Crystal record: AuSeH (P-1)

This crystal was built from AuTeH (P-1) by replacing Te by Se.

How was it computed?
Structure relaxed by r2SCAN+D3(BJ) in our DFT code. Relaxed separately: the hybrid HSE06+D3(BJ) (our DFT code), rVV10 (our DFT code) and SCAN+rVV10 (VASP).

Computing times, on virtual CPUs of a shared AMD EPYC server
Method | k-points | One run
r2SCAN+D3(BJ) (our DFT code) | 10×7×7 | 2 min on 1 CPU
rVV10 (our DFT code) | 10×7×7 | 67 s on 1 CPU
SCAN+rVV10 (VASP) | 10×7×7 | not given
SCAN (VASP) | 10×7×7 | not given
HISS (our DFT code) | 5×4×4 | 49 s on 2 CPUs
HSE06+D3(BJ) (our DFT code) | 10×7×7 | 60 s on 8 CPUs
One run is the wall time to compute the 6-atom cell from scratch, at fixed geometry with those k-points, plus any analysis of its bands, orbitals and charges, which differs between methods.

HSE06+D3(BJ) (our DFT code): In tests on layered crystals, this functional made a layer's own lattice about 1% too small, and put the layers about 3% too close. HSE06+D3(BJ) tends to make a metal's bands too wide and its moments too large, so a GGA is often nearer to measurement. SCAN+rVV10 is the meta-GGA SCAN with nonlocal correlation for dispersion forces. SCAN+rVV10 typically makes a semiconductor's gap 0.8 eV too narrow. The density of states is a broadened average over interpolated bands, and can be 20% or more from the value at the Fermi level itself.

Where are the atoms?
data_AuSeH
_symmetry_space_group_name_H-M 'P-1'
_symmetry_Int_Tables_number 2
_cell_length_a 3.672
_cell_length_b 6.187
_cell_length_c 6.432
_cell_angle_alpha 64.57
_cell_angle_beta 74.02
_cell_angle_gamma 89.09
loop_
_atom_site_label
_atom_site_fract_x
_atom_site_fract_y
_atom_site_fract_z
H1 0.05 0.4933 0.4443
Se1 0.3854 0.0687 0.2348
Au1 0 0 0
Au2 0.5 0.5 0

What does the calculation predict?
Property | r2SCAN+D3(BJ) | HSE06+D3(BJ) | rVV10 | SCAN+rVV10
Band gap (eV) | 0.11 | 0.00 | 0.00 | 0.29
Formation energy (eV/atom) | −0.024 | 0.053 | −0.003 | −0.066
Volume per atom (Å³) | 21.00 | 19.66 | 21.33 | 20.92
Bulk modulus (GPa) | n/a | n/a | 22 | n/a
Density of states at E_F (states/eV per atom) | n/a | 0.03 | 0.07 | n/a
Shear modulus (GPa) | n/a | n/a | 9 | n/a
Highest phonon at Γ (cm⁻¹) | 4222 | 4107 | 4148 | n/a

The hybrid HISS in our DFT code disagrees on the band gap, giving 0.55 eV. Local-orbital LDA in the program SIESTA has no result, as it relaxes the crystal to another structure.

What is known of its stability?
At 0 K, r2SCAN+D3(BJ) finds a vibration that is very soft or unstable, though local-orbital rev-vdW-DF2 in the program CP2K finds no imaginary vibration at the zone centre.